Computed properties of NaLi2TaSSe3 (Cm)

This crystal was modelled from Li3TaSSe3 (R3m) by replacing 33.3% of the Li by Na in an ordered pattern.

How was it computed?
Our DFT code relaxed the cell in r2SCAN, with our DFT code's soft PAW datasets, plane waves to 500 eV, Gaussian smearing of 0.02 eV. That geometry also served for the hybrid HSE06 (our DFT code) and SG4 (VASP). A copy was also relaxed with PBEsol (our DFT code).

Computing times, on virtual CPUs of a shared AMD EPYC server
Method | k-points | One run
r2SCAN (our DFT code) | 4×4×4 | 77 s on 1 CPU
PBEsol (our DFT code) | 4×4×4 | 40 s on 1 CPU
SG4 (VASP) | 4×4×4 | not given
SCAN (GPAW) | 4×4×4 | not given
sX-LDA (VASP) | 2×2×2 | not given
HSE06 (our DFT code) | 2×2×2 | 45 s on 1 CPU
One run is the wall time to compute the 8-atom cell from scratch, at fixed geometry with those k-points, plus any analysis of its bands, orbitals and charges, which differs between methods.

The formation energy's elemental references include the S8 molecule. SG4 is a GGA for solids, built on the semiclassical atom's expansion to fourth order. SG4 typically makes a semiconductor's gap 1.2 eV too narrow.

Where are the atoms?
The crystal is monoclinic, Cm (No. 8), with a = 8.960 Å, b = 8.687 Å, c = 7.025 Å, β = 92.3°. Its sites are Na 2a (0.166, 0, 0.327); Li 4b (0.419, 0.254, 0.834); S 2a (0.963, 0, 0.007); Se 2a (0.394, 0, 0.031), 4b (0.165, 0.229, 0.639); Ta 2a (0.170, 0, 0.830).

What does the calculation predict?
Band gap (eV): r2SCAN gives 3.02, HSE06 gives 3.61, PBEsol gives 2.66, SG4 gives 2.73
Formation energy (eV/atom): r2SCAN gives −1.215, PBEsol gives −0.999
Volume per atom (Å³): r2SCAN gives 34.15, PBEsol gives 33.42
Mean static permittivity: r2SCAN gives 3.8, PBEsol gives 4.0
Bulk modulus (GPa): PBEsol gives 9
Harmonic-mean electron mass (m_e): r2SCAN gives 1.515, PBEsol gives 1.454, SG4 gives 1.559

In r2SCAN the gap is indirect; the valence edge is mainly Se p; the conduction edge is mainly Ta d. The machine-learned potential PET-OMAD-S+D3(BJ) has no result, as it relaxes the crystal to another structure.

What is known of its stability?
At 0 K, r2SCAN finds no imaginary vibration at the zone centre. Its r2SCAN energy of mixing from Li3TaSSe3 and Na3TaSSe3 in the R3m structure is −3 meV/atom.